Crystal record: TaNb2Mo (P4mm)

TaNb2Mo was modelled from TaW2Mo (P4mm; itself made from W by substitution) by replacing W by Nb.

PBEsol: plane-wave DFT, gave the structure
PET-OMat-S: machine-learned potential, relaxed for itself

Computing times, on virtual CPUs of a shared Intel Xeon (Granite Rapids) server
Method | k-points | One run
PBEsol | 13×13×7 | 61 s on 1 CPU
r2SCAN | 13×13×7 | 67 s on 1 CPU
PET-OMat-S | n/a | under 1 s on 1 CPU
One run is the wall time to compute the 4-atom cell from scratch, at fixed geometry with those k-points, plus any analysis of its bands, orbitals and charges, which differs between methods.

PBEsol: This metal's shear constants change too much with the k-mesh or smearing to give. The plasma energy is the unscreened one, from the bands' slopes on the Fermi surface, which was sampled on a fine grid of its own, and not on the k-mesh. It is not the plasmon's energy, which is shifted by transitions between bands. Among metals that have been measured, Drude fits to optical data mostly come within 10% of such values for simple and noble metals. They are up to about 40% lower for transition metals and their compounds, and lower still for strongly correlated ones. The mean over directions is a root mean square. Spin-orbit coupling can matter with Ta: in tests on metals with 5d elements, it lowered the plasma energy by 5% typically and 17% at most. The resistivity is only the part that phonons cause in a perfect, ordered crystal, by the Boltzmann equation with harmonic phonons and no thermal expansion. In tests, half of 39 compounds measured 1.2 to 2 times PBEsol's, in part from their defects. A third measured more, carbides often several times as much, and a few somewhat less. Spin-orbit coupling is left out, and can matter with Ta: in tests with Ta, W, Re, Ir and Pt, leaving it out put the resistivity 4 to 36% low. The mean over directions is the inverse of the mean conductivity, and is near a polycrystal's value.

The crystal is tetragonal (P4mm). Its primitive cell in POSCAR format:
TaNb2Mo
1.0
3.2177 0 0
0 3.2177 0
0 0 6.5253
Mo Ta Nb
1 1 2
Direct
0 0 0.5006
0.5 0.5 0.2586
0 0 0.9989
0.5 0.5 0.7419

At 0 K, PBEsol finds no imaginary vibration in a supercell of 72 atoms.

Property | PBEsol | PET-OMat-S
Formation energy (eV/atom) | −0.082 | −0.071
Volume per atom (Å³) | 16.89 | 17.57
Resistivity from phonons at 300 K (mean over directions), in μΩ cm | 11.3 | n/a
Drude plasma energy (mean over directions), in eV | 7.95 | n/a

It has no band gap in PBEsol.